SrScZn4 (Pmmm)

SrScZn4 was derived from CaScZn4 (Pmmm) by replacing Ca by Sr.

Our DFT code relaxed the cell in PBEsol, with our DFT code's soft PAW datasets, plane waves to 420 eV, Gaussian smearing of 0.1 eV. A copy was also relaxed with the hybrid HSE06 (our DFT code) and the machine-learned potential PET-OMat-S.

Computing times, on virtual CPUs of a shared AMD EPYC server
Method | k-points | One run
PBEsol (our DFT code) | 11×8×5 | 33 s on 1 CPU
r2SCAN (our DFT code) | 11×8×5 | 30 s on 1 CPU
HSE06 (our DFT code) | 9×7×4 | 40 s on 4 CPUs
PET-OMat-S | n/a | under 1 s on 1 CPU
One run is the wall time to compute the 6-atom cell from scratch, at fixed geometry with those k-points, plus any analysis of its bands, orbitals and charges, which differs between methods.

A machine-learned potential finds that this structure, once disturbed, distorts and gains at least 13 meV per atom. HSE06 tends to make a metal's bands too wide and its moments too large, so a GGA is often nearer to measurement. The density of states is a broadened average over interpolated bands, and can be 20% or more from the value at the Fermi level itself.

The crystal is orthorhombic (Pmmm). Its primitive cell in POSCAR format:
SrScZn4
1.0
-3.3201 0 0
0 -4.4242 0
0 0 7.9584
Sr Sc Zn
1 1 4
Direct
0 0 0
0 0.5 0.5
0.5 0 0.3478
0.5 0 0.6522
0.5 0.5 0.1943
0.5 0.5 0.8057

At 0 K, PBEsol finds no imaginary vibration at the zone centre, though PET-OMat-S finds it unstable, with imaginary vibration in a supercell of 48 atoms (down to 44i cm⁻¹).

Property | Method and value
Formation energy (eV/atom) | PBEsol gives −0.216, HSE06 gives −0.207, PET-OMat-S gives −0.239
Volume per atom (Å³) | PBEsol gives 19.48, HSE06 gives 20.79, PET-OMat-S gives 20.70
Bulk modulus (GPa) | PBEsol gives 54, HSE06 gives 47, PET-OMat-S gives 48
Density of states at E_F (states/eV per atom) | PBEsol gives 0.59, HSE06 gives 0.48
Shear modulus (GPa) | PBEsol gives 31, HSE06 gives 27, PET-OMat-S gives 26

It has no band gap in PBEsol, and the states at the Fermi level are mainly Sc d and Zn p. It has none in HSE06 either. SOGGA11 in the program VASP disagrees on the volume per atom, giving 22.73 Å³.